Relaxed structures: PtNi3SiGe3

In PtNi3SiGe3, every Ni atom was replaced by Co, Ru, Pd or Ir. Each began in the structure of PtNi3SiGe3, and the atoms and the lattice relaxed within its symmetry.

PtNi3SiGe3 (Pm), relaxed in PBE:
{"group": "Pm", "cell": {"a": 5.475, "b": 3.504, "c": 5.908, "beta": 90.31}, "sites": [["Ge", "1a", 0.1883, 0, 0.3935], ["Ge", "1b", 0.3015, 0.5, 0.9321], ["Ge", "1b", 0.8316, 0.5, 0.5799], ["Ni", "1a", 0.9971, 0, 0.8243], ["Ni", "1b", 0.5085, 0.5, 0.2992], ["Ni", "1b", 0.9762, 0.5, 0.1863], ["Pt", "1a", 0.5058, 0, 0.6934], ["Si", "1a", 0.691, 0, 0.0914]]}

PtCo3SiGe3 (Pm), relaxed in PBE:
{"group": "Pm", "cell": {"a": 5.376, "b": 3.354, "c": 6.121, "beta": 90.73}, "sites": [["Co", "1a", 0.9958, 0, 0.8123], ["Co", "1b", 0.5047, 0.5, 0.289], ["Co", "1b", 0.9837, 0.5, 0.1984], ["Ge", "1a", 0.1919, 0, 0.4041], ["Ge", "1b", 0.2937, 0.5, 0.9421], ["Ge", "1b", 0.8303, 0.5, 0.5669], ["Pt", "1a", 0.504, 0, 0.7023], ["Si", "1a", 0.6959, 0, 0.0848]]}

PtPd3SiGe3 (Pm), relaxed in PBE:
{"group": "Pm", "cell": {"a": 5.79, "b": 3.603, "c": 6.247, "beta": 90.03}, "sites": [["Ge", "1a", 0.1869, 0, 0.4198], ["Ge", "1b", 0.3159, 0.5, 0.9217], ["Ge", "1b", 0.8154, 0.5, 0.5811], ["Pd", "1a", 0.9987, 0, 0.8184], ["Pd", "1b", 0.5041, 0.5, 0.2982], ["Pd", "1b", 0.9872, 0.5, 0.1874], ["Pt", "1a", 0.5059, 0, 0.6964], ["Si", "1a", 0.6858, 0, 0.0768]]}

PtPd3SiGe3 (Pm), held on the lattice of PtNi3SiGe3, relaxed in PBE:
{"group": "Pm", "cell": {"a": 5.475, "b": 3.504, "c": 5.909, "beta": 90.31}, "sites": [["Ge", "1a", 0.1757, 0, 0.4148], ["Ge", "1b", 0.3245, 0.5, 0.9197], ["Ge", "1b", 0.8284, 0.5, 0.5832], ["Pd", "1a", 0.0075, 0, 0.8226], ["Pd", "1b", 0.4947, 0.5, 0.3075], ["Pd", "1b", 0.9801, 0.5, 0.1817], ["Pt", "1a", 0.5128, 0, 0.6887], ["Si", "1a", 0.6763, 0, 0.0817]]}
